Relaxed structures: AsSbSeTe2

In a sheet of AsSbSeTe2, every As atom was replaced by Sc, Ga or In. Each began in the structure of AsSbSeTe2, and the atoms and the in-plane lattice relaxed within its symmetry.

A sheet of GaSbSeTe2, relaxed in PBE:
10
Lattice="4.2376 0 0 0 6.8945 0 0 0 19.9711" pbc="T T F"
Te 2.119 2.48 5.631
Te 0 5.704 6.242
Ga 0 1.325 6.911
Sb 2.119 4.239 7.918
Se 0 2.485 9.029
Se 2.119 5.556 10.942
Sb 0 3.803 12.053
Ga 2.119 6.717 13.06
Te 2.119 2.338 13.729
Te 0 5.561 14.341

A sheet of ScSbSeTe2, held on the lattice of AsSbSeTe2, relaxed in PBE:
10
Lattice="4.1057 0 0 0 7.1254 0 0 0 19.6542" pbc="T T F"
Te 0 4.927 6.276
Te 2.053 1.092 6.375
Sb 2.053 3.544 7.773
Sc 0 0.087 8.259
Se 2.053 6.134 9.734
Se 0 2.177 9.92
Sc 2.053 1.098 11.396
Sb 0 4.767 11.881
Te 0 0.094 13.279
Te 2.053 3.384 13.378
